Relaxed structures: SrAg2Ge2

One point defect at a time was put into SrAg2Ge2: Ag vacancy; Ag-on-Sr antisite. The perfect cell has 25 atoms. Its lattice was held, and the atoms relaxed.

A neutral Ag vacancy in SrAg2Ge2 (I4/mmm), 25-atom cell, relaxed in r2SCAN (VASP):
{"group": "I-4", "cell": {"a": 9.968, "c": 10.81}, "sites": [["Ag", "2b", 0, 0, 0.5], ["Ag", "8g", 0.0958, 0.2954, 0.5002], ["Ag", "8g", 0.1005, 0.2984, 0.0016], ["Ge", "4f", 0, 0.5, 0.136], ["Ge", "8g", 0.0993, 0.7993, 0.8687], ["Ge", "8g", 0.1007, 0.7995, 0.6418], ["Sr", "2d", 0, 0.5, 0.75], ["Sr", "8g", 0.0994, 0.8019, 0.2439]]}

A neutral Ag vacancy in SrAg2Ge2 (I4/mmm), 25-atom cell, relaxed in PBEsol (VASP):
{"group": "I-4", "cell": {"a": 9.881, "c": 10.674}, "sites": [["Ag", "2b", 0, 0, 0.5], ["Ag", "8g", 0.0978, 0.2963, 0.5009], ["Ag", "8g", 0.1016, 0.2998, 0.0011], ["Ge", "4f", 0, 0.5, 0.1338], ["Ge", "8g", 0.0968, 0.8037, 0.872], ["Ge", "8g", 0.1002, 0.7999, 0.6401], ["Sr", "2d", 0, 0.5, 0.75], ["Sr", "8g", 0.0999, 0.8009, 0.2453]]}

A neutral Ag-on-Sr antisite in SrAg2Ge2 (I4/mmm), 25-atom cell, relaxed in r2SCAN (VASP):
25
Lattice="-2.229 -6.687 5.405 6.687 -2.229 -5.405 6.687 -2.229 5.405" pbc="T T T"
Ag 6.728 -4.421 -2.72
Ag 4.5 -2.22 -2.669
Sr 4.507 -4.481 0.014
Sr 8.917 -4.44 0.014
Ag 12.242 -4.445 0.014
Ge 6.734 -6.68 1.238
Ge 2.263 -2.219 1.238
Ge 11.171 -6.721 1.258
Ge 2.238 -6.638 1.259
Ag 4.506 -6.761 2.648
Ag 6.69 -8.915 2.691
Ag 8.957 -6.642 2.7
Ag 2.27 -4.413 2.733
Ag 6.728 -4.421 2.749
Ag 4.5 -2.22 2.697
Ge 4.492 -8.915 4.203
Ge 8.925 -8.867 4.175
Ge 0.047 -4.451 4.196
Ge 4.484 -4.492 4.176
Ge 8.95 -4.448 4.196
Sr 2.252 -6.677 5.419
Sr 6.72 -6.669 5.419
Ge 4.492 -8.915 6.636
Ag 6.69 -8.915 8.148
Ag 4.506 -6.761 8.191

A neutral Ag-on-Sr antisite in SrAg2Ge2 (I4/mmm), 25-atom cell, relaxed in PBEsol (VASP):
25
Lattice="-2.2095 -6.6286 5.3371 6.6286 -2.2095 -5.3371 6.6286 -2.2095 5.3371" pbc="T T T"
Ag 6.67 -4.385 -2.684
Ag 4.461 -2.205 -2.639
Sr 4.466 -4.44 0.014
Sr 8.841 -4.402 0.014
Ag 12.142 -4.408 0.014
Ge 6.673 -6.619 1.243
Ge 2.244 -2.193 1.242
Ge 11.074 -6.667 1.263
Ge 2.215 -6.584 1.262
Ag 4.461 -6.697 2.617
Ag 6.634 -8.832 2.658
Ag 8.877 -6.585 2.671
Ag 2.249 -4.375 2.695
Ag 6.67 -4.385 2.712
Ag 4.461 -2.205 2.668
Ge 4.454 -8.838 4.133
Ge 8.844 -8.793 4.103
Ge 4.445 -4.457 4.103
Ge 0.044 -4.41 4.123
Ge 8.872 -4.403 4.123
Sr 2.237 -6.618 5.351
Sr 6.662 -6.613 5.351
Ge 4.454 -8.838 6.57
Ag 6.634 -8.832 8.045
Ag 4.461 -6.697 8.086
